Relaxed structures: BiGaTeO6

Films of BiGaTeO6 with (11-20) faces were cut to different thicknesses. Each has the bulk's composition, and bare surfaces. The in-plane lattice was held at the bulk's, and all atoms relaxed.

The (11-20) surface of BiGaTeO6 (P312), 5.2 Å film, relaxed in HSE06:
18
Lattice="5.0148 0 0 0 8.9257 0 0 0 17.5532" pbc="T T F"
O 1.641 2.869 6.499
O 1.617 6.141 6.528
O 1.586 8.869 6.688
Bi 0.499 4.343 7.308
Ga 2.278 1.505 7.508
Te 2.289 7.439 7.657
O 3.602 6.269 8.337
O 3.458 8.906 8.294
O 3.729 2.751 8.355
O 1.413 1.806 9.216
O 1.286 7.214 9.198
O 1.557 4.443 9.259
Te 2.725 2.976 9.896
Ga 2.736 5.968 10.046
Bi 4.516 8.806 10.245
O 3.429 4.406 10.865
O 3.398 1.678 11.025
O 3.374 7.332 11.054

The (11-20) surface of BiGaTeO6 (P312), 5.2 Å film, relaxed in PBEsol:
18
Lattice="4.9925 0 0 0 8.9645 0 0 0 17.5532" pbc="T T F"
O 1.592 2.879 6.516
O 1.533 6.165 6.493
O 1.455 8.929 6.71
Bi 0.455 4.349 7.386
Ga 2.231 1.508 7.524
Te 2.236 7.469 7.619
O 3.447 8.961 8.213
O 3.73 2.759 8.341
O 3.585 6.286 8.294
O 1.262 7.241 9.212
O 1.408 1.804 9.259
O 1.545 4.479 9.34
Te 2.757 2.987 9.934
Ga 2.762 5.99 10.029
Bi 4.538 8.832 10.167
O 3.537 4.447 10.843
O 3.401 7.361 11.038
O 3.459 1.683 11.06

The (11-20) surface of BiGaTeO6 (P312), 5.2 Å film, relaxed in r2SCAN:
18
Lattice="5.009 0 0 0 8.9431 0 0 0 17.5532" pbc="T T F"
O 1.632 2.873 6.514
O 1.581 6.152 6.508
O 1.527 8.904 6.703
Bi 0.469 4.34 7.335
Ga 2.273 1.506 7.519
Te 2.271 7.453 7.633
O 3.594 6.274 8.322
O 3.462 8.933 8.259
O 3.736 2.753 8.359
O 1.415 1.803 9.231
O 1.273 7.224 9.194
O 1.547 4.461 9.294
Te 2.738 2.982 9.92
Ga 2.737 5.978 10.034
Bi 4.54 8.811 10.218
O 3.482 4.432 10.85
O 3.428 1.681 11.046
O 3.377 7.344 11.039

The (11-20) surface of BiGaTeO6 (P312), 7.8 Å film, relaxed in HSE06:
27
Lattice="5.0148 0 0 0 8.9257 0 0 0 20.1411" pbc="T T F"
O 1.739 2.883 6.515
O 1.751 6.107 6.536
O 1.652 8.864 6.646
Bi 0.58 4.351 7.293
Ga 2.446 1.502 7.48
Te 2.465 7.471 7.585
O 3.675 8.915 8.054
O 3.612 6.254 8.467
O 3.631 2.745 8.558
O 1.435 1.615 9.129
O 1.396 7.349 9.112
O 1.514 4.413 9.288
Bi 0 0.074 10.071
Te 2.507 2.911 10.071
Ga 2.507 5.962 10.071
O 3.501 4.413 10.853
O 3.58 1.615 11.012
O 3.618 7.349 11.029
O 1.384 2.745 11.583
O 1.403 6.254 11.674
O 1.34 8.915 12.087
Te 2.549 7.471 12.557
Ga 2.569 1.502 12.661
Bi 4.435 4.351 12.848
O 3.363 8.864 13.495
O 3.276 2.883 13.626
O 3.263 6.107 13.606

The (11-20) surface of BiGaTeO6 (P312), 7.8 Å film, relaxed in PBEsol:
27
Lattice="4.9925 0 0 0 8.9645 0 0 0 20.1411" pbc="T T F"
O 1.639 2.88 6.516
O 1.662 6.126 6.524
O 1.586 8.914 6.636
Bi 0.482 4.356 7.345
Ga 2.392 1.508 7.472
Te 2.429 7.495 7.56
O 3.646 0.006 8.054
O 3.61 2.78 8.512
O 3.601 6.262 8.45
O 1.399 1.635 9.137
O 1.368 7.364 9.127
O 1.457 4.453 9.331
Bi 0 0.048 10.071
Te 2.496 2.937 10.071
Ga 2.496 5.997 10.071
O 3.535 4.453 10.81
O 3.594 1.635 11.005
O 3.625 7.364 11.014
O 1.382 2.78 11.629
O 1.391 6.262 11.691
O 1.346 0.006 12.087
Te 2.564 7.495 12.582
Ga 2.6 1.508 12.669
Bi 4.51 4.356 12.797
O 3.406 8.914 13.505
O 3.354 2.88 13.626
O 3.33 6.126 13.617

The (11-20) surface of BiGaTeO6 (P312), 7.8 Å film, relaxed in r2SCAN:
27
Lattice="5.009 0 0 0 8.9431 0 0 0 20.1411" pbc="T T F"
O 1.696 2.88 6.524
O 1.711 6.111 6.534
O 1.615 8.888 6.652
Bi 0.52 4.347 7.317
Ga 2.428 1.504 7.478
Te 2.455 7.48 7.569
O 3.667 0.002 8.049
O 3.63 2.763 8.541
O 3.616 6.261 8.465
O 1.426 1.624 9.131
O 1.392 7.354 9.118
O 1.489 4.435 9.307
Bi 0 0.059 10.071
Te 2.505 2.926 10.071
Ga 2.505 5.98 10.071
O 3.52 4.435 10.834
O 3.583 1.624 11.01
O 3.617 7.354 11.023
O 1.379 2.763 11.6
O 1.393 6.261 11.676
O 1.342 0.002 12.092
Te 2.554 7.48 12.572
Ga 2.581 1.504 12.663
Bi 4.489 4.347 12.824
O 3.394 8.888 13.489
O 3.313 2.88 13.617
O 3.298 6.111 13.607

The (11-20) surface of BiGaTeO6 (P312), 10.4 Å film, relaxed in HSE06:
36
Lattice="5.0148 0 0 0 8.9257 0 0 0 22.7289" pbc="T T F"
O 1.704 2.866 6.547
O 1.753 6.094 6.559
O 1.555 8.857 6.712
Bi 0.556 4.336 7.331
Ga 2.402 1.485 7.506
Te 2.429 7.471 7.602
O 3.646 8.92 8.018
O 3.691 2.696 8.521
O 3.65 6.31 8.467
O 1.479 1.624 9.215
O 1.412 7.336 9.162
O 1.576 4.414 9.269
Te 2.615 2.949 10.05
Bi 4.953 0.037 10.063
Ga 2.623 5.968 10.08
O 3.632 4.428 10.746
O 3.582 1.643 11.074
O 3.55 7.359 11.135
O 1.465 2.896 11.594
O 1.432 6.106 11.655
O 1.383 8.891 11.983
Ga 2.392 1.505 12.649
Bi 0.062 4.5 12.666
Te 2.4 7.412 12.679
O 3.536 6.086 13.514
O 3.438 8.876 13.46
O 3.603 2.874 13.567
O 1.324 7.159 14.208
O 1.365 1.847 14.262
O 1.368 4.458 14.71
Te 2.585 3.008 15.127
Ga 2.613 5.948 15.223
Bi 4.459 8.799 15.398
O 3.46 4.394 16.016
O 3.262 1.631 16.17
O 3.311 7.329 16.182

The (11-20) surface of BiGaTeO6 (P312), 10.4 Å film, relaxed in PBEsol:
36
Lattice="4.9925 0 0 0 8.9645 0 0 0 22.7289" pbc="T T F"
O 1.637 2.867 6.535
O 1.678 6.109 6.535
O 1.495 8.904 6.693
Bi 0.481 4.339 7.367
Ga 2.358 1.489 7.492
Te 2.395 7.495 7.571
O 3.625 0.012 8.003
O 3.646 6.323 8.445
O 3.684 2.724 8.487
O 1.451 1.635 9.209
O 1.385 7.354 9.168
O 1.533 4.45 9.298
Bi 4.916 0.027 10.045
Te 2.606 2.969 10.05
Ga 2.606 5.998 10.069
O 3.641 4.466 10.737
O 3.589 1.654 11.081
O 3.548 7.385 11.113
O 1.444 2.902 11.616
O 1.403 6.136 11.648
O 1.351 8.948 11.992
Ga 2.386 1.515 12.66
Bi 0.077 4.509 12.684
Te 2.386 7.451 12.679
O 3.459 8.932 13.431
O 3.542 6.118 13.52
O 3.607 2.872 13.561
O 1.309 7.206 14.242
O 1.347 1.841 14.284
O 1.368 4.494 14.726
Te 2.598 3.012 15.158
Ga 2.635 5.971 15.236
Bi 4.512 8.821 15.362
O 3.497 4.422 16.036
O 3.315 1.626 16.194
O 3.355 7.35 16.194

The (11-20) surface of BiGaTeO6 (P312), 10.4 Å film, relaxed in r2SCAN:
36
Lattice="5.009 0 0 0 8.9431 0 0 0 22.7289" pbc="T T F"
O 1.68 2.864 6.55
O 1.727 6.094 6.552
O 1.517 8.878 6.717
Bi 0.51 4.331 7.348
Ga 2.39 1.484 7.5
Te 2.423 7.48 7.583
O 3.645 0.008 7.997
O 3.701 2.709 8.511
O 3.66 6.322 8.466
O 1.48 1.626 9.211
O 1.412 7.344 9.165
O 1.561 4.431 9.28
Bi 4.944 0.03 10.053
Te 2.617 2.959 10.051
Ga 2.616 5.984 10.075
O 3.638 4.451 10.742
O 3.592 1.652 11.083
O 3.552 7.37 11.128
O 1.458 2.898 11.601
O 1.417 6.124 11.646
O 1.371 8.922 11.987
Ga 2.393 1.512 12.654
Bi 0.065 4.502 12.676
Te 2.392 7.431 12.678
O 3.448 8.903 13.449
O 3.529 6.098 13.518
O 3.597 2.872 13.564
O 1.308 7.18 14.218
O 1.349 1.851 14.263
O 1.364 4.48 14.732
Te 2.586 3.009 15.146
Ga 2.619 5.955 15.229
Bi 4.499 8.802 15.381
O 3.492 4.406 16.012
O 3.283 1.622 16.177
O 3.329 7.335 16.179
